Cs2KMn3F9 (R3m)

The starting structure is that of CsNiF3 (R-3m), with Ni replaced by Mn, and the Cs on one of its sites replaced by K.

VASP relaxed the atoms and the lattice in PBE+U, with PBE PAW potentials (F, K_sv, Mn_pv, Cs_sv), a 520 eV cutoff, Gaussian smearing of 0.05 eV, U = 3.9 eV on Mn d and 5×5×5 k-points along the computed cell's own vectors. r2SCAN was run once at that geometry, with no U, from the same starting spins. The spins are collinear and spin–orbit coupling is left out, so no moment has an orbital part. An atom's moment is the part within a sphere round it, so the atoms' moments needn't add up to the cell's. In a test, such moments on V to Ni lay typically 0.2 to 0.4 μB from measured ordered moments. In a test, a search of spin orders like the one below ended with antiparallel spins for three in four known antiferromagnets, and with parallel ones for seven in eight ferromagnets.

Computing times, on virtual CPUs of a shared server
Method | k-points | Work | Runs | Total CPU time
PBE+U (VASP) | 5×5×5 | 1 cell of 15 atoms, relaxed | 13 | 4.1 h
r2SCAN (VASP) | 5×5×5 | 1 cell of 15 atoms, fixed geometry | 1 | 46 min
A total includes any relaxation, mostly from another method's geometry, and further runs for band edges, spin states, other properties or references, whose cells and meshes can differ.

The PBE+U formation energy is against the pure elements, each relaxed by the same method but with no U on Mn. It includes the fitted corrections of Wang et al. (2021) that the Materials Project uses: −0.462 eV for each F and −1.668 eV for each Mn. In a test on known compounds, such values lay typically 0.05 eV per atom from measured enthalpies, and over 0.18 in one case of ten. It doesn't show whether the crystal is stable against other compounds.

The crystal is trigonal (R3m). Its 15-atom cell in extended XYZ format, in Å:
15
Lattice="-3.1607 5.4745 0 3.1607 5.4745 0 -3.1607 -1.8248 -7.9626" pbc="T T T"
F 1.57 8.206 -0.021
F -1.57 8.206 -0.021
F 0 5.486 -0.021
F 0 5.67 -5.473
F -1.75 2.639 -5.473
F -1.411 8.114 -5.473
F -1.779 1.027 -2.64
F -3.161 3.42 -2.64
F -1.381 6.502 -2.64
K 0 3.65 -7.424
Mn -3.161 1.825 -4.049
Mn 0 7.299 -1.127
Mn -3.161 1.825 -6.947
Cs -3.161 5.474 -5.039
Cs 0 3.65 -2.771

Spin moments in μB, in the same order of atoms:
PBE+U: 0.00 0.00 0.00 0.00 0.00 0.00 0.04 0.04 0.04 0.00 4.65 4.66 −4.66 0.00 0.00
r2SCAN: 0.00 0.00 0.00 0.00 0.00 0.00 0.06 0.06 0.06 0.00 4.59 4.60 −4.59 0.00 0.00

Property | Method and value
Net spin moment of the 15-atom cell | PBE+U gives 5.00 μB, r2SCAN gives 5.00 μB
Formation energy | PBE+U gives −2.985 eV/atom
Volume | PBE+U gives 18.37 Å³ per atom

In PBE+U the state given has antiparallel spins that don't cancel, and a gap at the computed k-points. Its spins started with sizes of 5 μB on Mn. The crystal was first relaxed from a start with parallel spins, and two other patterns of signs were then tried at that geometry. The lower lay 12 meV per atom of Mn below the first state, so it was relaxed in its turn and is the one given. The first had parallel spins, with a net moment of 15.00 μB for this cell. An order that wasn't tried may lie lower. The relaxation kept the symmetry of the atoms and their starting spins. Any distortions of under 0.02 Å were then averaged out. The crystal started in the space group R-3m and ended in R3m. That change may belong to this one state at 0 K, and need not be seen in a sample.